Relaxed structures: Hf3ZrO8

One point defect at a time was put into Hf3ZrO8: O vacancy (site 1 of 6); O vacancy (site 4 of 6); O vacancy (site 5 of 6). The perfect cell has 24 atoms. Its lattice was held, and the atoms relaxed.

Hf3ZrO8 (Amm2), relaxed in HSE06:
{"group": "Amm2", "cell": {"a": 3.58, "b": 7.158, "c": 10.377}, "sites": [["Hf", "2a", 0, 0, 0.9996], ["Hf", "4e", 0.5, 0.25, 0.75], ["O", "2b", 0.5, 0, 0.1507], ["O", "2b", 0.5, 0, 0.4001], ["O", "2b", 0.5, 0, 0.6509], ["O", "2b", 0.5, 0, 0.9008], ["O", "4d", 0, 0.2487, 0.8492], ["O", "4d", 0, 0.2495, 0.0995], ["Zr", "2a", 0, 0, 0.5004]]}

A neutral O vacancy (site 1 of 6) in Hf3ZrO8 (Amm2), 24-atom cell, relaxed in HSE06:
23
Lattice="0 -7.1582 0 -7.1594 0 0 3.5797 -3.5791 -5.1885" pbc="T T T"
Zr 0.016 -7.158 -5.179
Zr 3.564 -7.158 -5.179
O -1.79 -7.158 -4.2
O 1.79 -7.158 -4.162
O -1.79 -3.579 -4.151
O 1.79 -3.579 -4.142
O -3.575 -8.971 -3.62
O -0.005 -8.971 -3.62
O -3.575 -5.345 -3.62
O -0.005 -5.345 -3.62
Hf -1.79 -8.962 -2.618
Hf -1.79 -5.354 -2.618
Hf -5.37 -5.316 -2.559
Hf -5.37 -1.842 -2.559
O -5.37 -7.158 -1.565
O -1.79 -7.158 -1.567
O -1.79 -3.579 -1.566
O -3.65 -5.354 -1.037
O 0.071 -5.354 -1.037
O -3.65 -1.804 -1.037
O 0.071 -1.804 -1.037
Hf -7.143 -7.158 -0.005
Hf -3.596 -7.158 -0.005

A neutral O vacancy (site 1 of 6) in Hf3ZrO8 (Amm2), 24-atom cell, relaxed in PBEsol:
23
Lattice="0 -7.1421 0 -7.1435 0 0 3.5717 -3.5711 -5.1687" pbc="T T T"
Zr 0.016 -7.142 -5.159
Zr 3.556 -7.142 -5.159
O -1.786 -7.142 -4.175
O 1.786 -7.142 -4.124
O -1.786 -3.571 -4.127
O 1.786 -3.571 -4.116
O -3.567 -8.954 -3.614
O -0.005 -8.954 -3.614
O -3.567 -5.331 -3.614
O -0.005 -5.331 -3.614
Hf -1.786 -8.942 -2.606
Hf -5.358 -5.307 -2.553
Hf -1.786 -5.342 -2.606
Hf -5.358 -1.835 -2.553
O -5.358 -7.142 -1.554
O -1.786 -7.142 -1.553
O -1.786 -3.571 -1.55
O -3.645 -5.344 -1.042
O 0.073 -5.344 -1.042
O -3.645 -1.798 -1.042
O 0.073 -1.798 -1.042
Hf -7.126 -7.142 -0.005
Hf -3.589 -7.142 -0.005

A neutral O vacancy (site 1 of 6) in Hf3ZrO8 (Amm2), 24-atom cell, relaxed in r2SCAN:
23
Lattice="0 -7.1647 0 -7.1668 0 0 3.5834 -3.5823 -5.2089" pbc="T T T"
Zr 0.015 -7.165 -5.201
Zr 3.569 -7.165 -5.201
O -1.792 -7.165 -4.218
O 1.792 -7.165 -4.182
O -1.792 -3.582 -4.184
O 1.792 -3.582 -4.172
O -3.579 -8.984 -3.622
O -0.005 -8.984 -3.622
O -3.579 -5.346 -3.622
O -0.005 -5.346 -3.622
Hf -1.792 -8.968 -2.628
Hf -1.792 -5.361 -2.628
Hf -5.375 -5.323 -2.57
Hf -5.375 -1.841 -2.57
O -5.375 -7.165 -1.588
O -1.792 -7.165 -1.584
O -1.792 -3.582 -1.586
O -3.658 -5.363 -1.033
O 0.074 -5.363 -1.033
O -3.658 -1.801 -1.033
O 0.074 -1.801 -1.033
Hf -7.151 -7.165 -0.005
Hf -3.6 -7.165 -0.005

A neutral O vacancy (site 4 of 6) in Hf3ZrO8 (Amm2), 24-atom cell, relaxed in HSE06:
23
Lattice="0 -7.1582 0 -7.1594 0 0 3.5797 -3.5791 -5.1885" pbc="T T T"
Hf 0.061 -3.579 -5.147
Hf 3.519 -3.579 -5.147
O -1.79 -7.158 -4.154
O 1.79 -7.158 -4.151
O -1.79 -3.579 -4.159
O -3.601 -9.028 -3.625
O 0.021 -9.028 -3.625
O -3.601 -5.289 -3.625
O 0.021 -5.289 -3.625
Hf -5.37 -8.928 -2.582
Hf -5.37 -5.388 -2.582
Hf -1.79 -5.35 -2.605
Hf -1.79 -1.808 -2.605
O -5.37 -7.158 -1.577
O -5.37 -3.579 -1.617
O -1.79 -3.579 -1.558
O -1.79 -7.158 -1.549
O -3.565 -5.367 -1.029
O -0.015 -5.367 -1.029
O -3.565 -1.791 -1.029
O -0.015 -1.791 -1.029
Zr -3.566 -3.579 -0.029
Zr -0.014 -3.579 -0.029

A neutral O vacancy (site 4 of 6) in Hf3ZrO8 (Amm2), 24-atom cell, relaxed in PBEsol:
23
Lattice="0 -7.1421 0 -7.1435 0 0 3.5717 -3.5711 -5.1687" pbc="T T T"
Hf 0.06 -3.571 -5.13
Hf 3.512 -3.571 -5.13
O -1.786 -7.142 -4.125
O 1.786 -7.142 -4.121
O -1.786 -3.571 -4.139
O -3.593 -9.011 -3.619
O 0.022 -9.011 -3.619
O -3.593 -5.273 -3.619
O 0.022 -5.273 -3.619
Hf -5.358 -8.907 -2.574
Hf -5.358 -5.377 -2.574
Hf -1.786 -5.338 -2.594
Hf -1.786 -1.804 -2.594
O -5.358 -7.142 -1.557
O -5.358 -3.571 -1.606
O -1.786 -7.142 -1.531
O -1.786 -3.571 -1.545
O -3.556 -5.357 -1.035
O -0.016 -5.357 -1.035
O -3.556 -1.785 -1.035
O -0.016 -1.785 -1.035
Zr -3.558 -3.571 -0.028
Zr -0.014 -3.571 -0.028

A neutral O vacancy (site 4 of 6) in Hf3ZrO8 (Amm2), 24-atom cell, relaxed in r2SCAN:
23
Lattice="0 -7.1647 0 -7.1668 0 0 3.5834 -3.5823 -5.2089" pbc="T T T"
Hf 0.062 -3.582 -5.167
Hf 3.521 -3.582 -5.167
O -1.792 -7.165 -4.173
O 1.792 -7.165 -4.172
O -1.792 -3.582 -4.192
O -3.605 -9.042 -3.628
O 0.022 -9.042 -3.628
O -3.605 -5.287 -3.628
O 0.022 -5.287 -3.628
Hf -5.375 -8.935 -2.593
Hf -5.375 -5.394 -2.593
Hf -1.792 -5.356 -2.617
Hf -1.792 -1.808 -2.617
O -5.375 -7.165 -1.596
O -1.792 -7.165 -1.568
O -5.375 -3.582 -1.635
O -1.792 -3.582 -1.58
O -3.568 -5.377 -1.024
O -0.015 -5.377 -1.024
O -3.568 -1.788 -1.024
O -0.015 -1.788 -1.024
Zr -3.57 -3.582 -0.03
Zr -0.013 -3.582 -0.03

A neutral O vacancy (site 5 of 6) in Hf3ZrO8 (Amm2), 24-atom cell, relaxed in HSE06:
23
Lattice="0 -7.1582 0 -7.1594 0 0 3.5797 -3.5791 -5.1885" pbc="T T T"
Hf -3.56 -3.579 -5.172
Hf -0.019 -3.579 -5.172
O -1.79 -3.579 -4.17
O 1.79 -3.579 -4.21
O -1.79 -7.158 -4.137
O 1.79 -7.158 -4.142
O -3.584 -8.942 -3.62
O 0.005 -8.942 -3.62
O -3.584 -5.374 -3.62
O 0.005 -5.374 -3.62
Hf -1.79 -8.889 -2.558
Hf 1.79 -8.933 -2.62
Hf -1.79 -5.428 -2.558
Hf 1.79 -5.383 -2.62
O -5.37 -7.158 -1.561
O -5.37 -3.579 -1.573
O -1.79 -3.579 -1.564
O -3.508 -5.394 -1.035
O -0.072 -5.394 -1.035
O -3.508 -1.764 -1.035
O -0.072 -1.764 -1.035
Zr -3.56 -3.579 -0.014
Zr -0.019 -3.579 -0.014

A neutral O vacancy (site 5 of 6) in Hf3ZrO8 (Amm2), 24-atom cell, relaxed in r2SCAN:
23
Lattice="0 -7.1647 0 -7.1668 0 0 3.5834 -3.5823 -5.2089" pbc="T T T"
Hf -3.564 -3.582 -5.191
Hf -0.019 -3.582 -5.191
O -1.792 -7.165 -4.157
O 1.792 -7.165 -4.164
O -1.792 -3.582 -4.2
O 1.792 -3.582 -4.239
O -3.588 -8.954 -3.622
O 0.005 -8.954 -3.622
O -3.588 -5.375 -3.622
O 0.005 -5.375 -3.622
Hf -1.792 -8.893 -2.568
Hf 1.792 -8.94 -2.631
Hf -1.792 -5.436 -2.568
Hf 1.792 -5.389 -2.631
O -5.375 -7.165 -1.579
O -5.375 -3.582 -1.591
O -1.792 -3.582 -1.586
O -3.506 -5.405 -1.031
O -0.077 -5.405 -1.031
O -3.506 -1.76 -1.031
O -0.077 -1.76 -1.031
Zr -3.564 -3.582 -0.018
Zr -0.019 -3.582 -0.018

A neutral O vacancy (site 5 of 6) in Hf3ZrO8 (Amm2), 24-atom cell, relaxed in r2SCAN+rVV10:
23
Lattice="0 -7.149 0 -7.1505 0 0 3.5753 -3.5745 -5.1821" pbc="T T T"
Hf -3.555 -3.575 -5.163
Hf -0.021 -3.575 -5.163
O -1.788 -3.575 -4.162
O 1.788 -3.575 -4.207
O -1.788 -7.149 -4.122
O 1.788 -7.149 -4.13
O -3.58 -8.935 -3.616
O 0.005 -8.935 -3.616
O -3.58 -5.363 -3.616
O 0.005 -5.363 -3.616
Hf -1.788 -8.872 -2.555
Hf 1.788 -8.92 -2.616
Hf -1.788 -5.427 -2.555
Hf 1.788 -5.378 -2.616
O -5.363 -7.149 -1.558
O -5.363 -3.575 -1.571
O -1.788 -3.575 -1.565
O -3.502 -5.393 -1.038
O -0.074 -5.393 -1.038
O -3.502 -1.756 -1.038
O -0.074 -1.756 -1.038
Zr -3.555 -3.575 -0.018
Zr -0.02 -3.575 -0.018
